Relaxed structures: Au4O3S3

Films of Au4O3S3 with (100) faces were cut to different thicknesses. Each has the bulk's composition, and bare surfaces. Indices refer to the conventional cell of the ordered crystal (C2). The in-plane lattice was held at the bulk's, and all atoms relaxed.

The (100) surface of Au4O3S3 (C2), 8.6 Å film, relaxed in LDA (VASP):
20
Lattice="8.427 0 0 0 4.4959 0 0 0 20.415" pbc="T T F"
O 4.701 3.605 6.056
Au 2.889 3.309 6.633
S 0.638 3.132 6.852
Au 6.015 0.249 6.98
S 7.722 1.54 7.821
O 3.042 0.095 8.241
Au 0.493 4.37 8.832
S 5.808 3.888 9.287
Au 3.602 3.303 9.632
O 1.568 2.875 9.763
O 8.356 0.628 10.652
Au 6.323 1.055 10.783
S 4.116 1.64 11.128
Au 1.004 2.122 11.583
O 6.882 2.343 12.174
S 2.202 3.788 12.594
Au 3.909 2.496 13.435
S 0.86 0.884 13.563
Au 7.036 1.061 13.782
O 5.224 1.357 14.359

The (100) surface of Au4O3S3 (C2), 12.9 Å film, relaxed in LDA (VASP):
30
Lattice="8.427 0 0 0 4.4959 0 0 0 24.7013" pbc="T T F"
O 4.661 3.724 5.982
Au 2.869 3.391 6.582
S 0.621 3.177 6.85
Au 5.993 0.292 6.976
S 7.72 1.562 7.821
O 3.034 0.092 8.221
Au 0.478 4.389 8.846
S 5.832 3.885 9.241
Au 3.621 3.267 9.581
O 1.55 2.815 9.666
O 8.326 0.661 10.705
Au 6.297 1.003 10.842
S 4.098 1.522 11.018
Au 0.978 2.235 11.513
O 6.616 2.281 12.351
S 2.403 3.794 12.351
Au 3.827 2.235 13.189
S 0.708 1.522 13.683
Au 6.936 1.003 13.86
O 4.906 0.661 13.996
O 3.255 2.815 15.035
Au 1.184 3.267 15.121
S 7.401 3.885 15.46
Au 4.327 4.389 15.855
O 1.771 0.092 16.48
S 5.512 1.562 16.88
Au 7.239 0.292 17.725
S 4.184 3.177 17.851
Au 1.937 3.391 18.119
O 0.144 3.724 18.719

The (100) surface of Au4O3S3 (C2), 17.1 Å film, relaxed in LDA (VASP):
40
Lattice="8.427 0 0 0 4.4959 0 0 0 28.9875" pbc="T T F"
O 4.665 3.736 5.986
Au 2.871 3.406 6.586
S 0.622 3.197 6.847
Au 5.994 0.314 6.971
S 7.72 1.587 7.816
O 3.031 0.117 8.222
Au 0.477 4.414 8.841
S 5.828 3.917 9.24
Au 3.62 3.3 9.588
O 1.547 2.845 9.67
O 8.328 0.683 10.698
Au 6.3 1.036 10.837
S 4.1 1.555 11.026
Au 0.987 2.249 11.514
O 6.641 2.295 12.354
S 2.41 3.807 12.356
Au 3.818 2.242 13.208
S 0.747 1.477 13.67
Au 6.961 0.959 13.816
O 4.896 0.603 13.907
O 3.218 2.851 15.08
Au 1.153 3.207 15.172
S 7.366 3.725 15.318
Au 4.296 4.49 15.78
O 1.473 0.047 16.634
S 5.703 1.559 16.631
Au 7.126 0.002 17.474
S 4.014 3.803 17.962
Au 1.814 3.284 18.151
O 8.213 2.931 18.29
O 6.567 0.597 19.318
Au 4.494 1.052 19.4
S 2.285 1.669 19.748
Au 7.637 2.166 20.146
O 5.082 2.365 20.766
S 0.394 3.835 21.171
Au 2.119 2.562 22.016
S 7.492 0.949 22.14
Au 5.243 1.158 22.402
O 3.448 1.488 23.002
